Relaxed structures: Pb4SnSe5

In Pb4SnSe5, every Sn atom was replaced by Zn, Cd or Hg. Each began in the structure of Pb4SnSe5, and the atoms and the lattice relaxed within its symmetry.

Pb4ZnSe5 (I4/mmm), held on the lattice of Pb4SnSe5, relaxed in PBEsol (VASP):
{"group": "I4/mmm", "cell": {"a": 4.292, "c": 30.395}, "sites": [["Pb", "4e", 0, 0, 0.2006], ["Pb", "4e", 0, 0, 0.4076], ["Se", "2b", 0, 0, 0.5], ["Se", "4e", 0, 0, 0.0826], ["Se", "4e", 0, 0, 0.2973], ["Zn", "2a", 0, 0, 0]]}
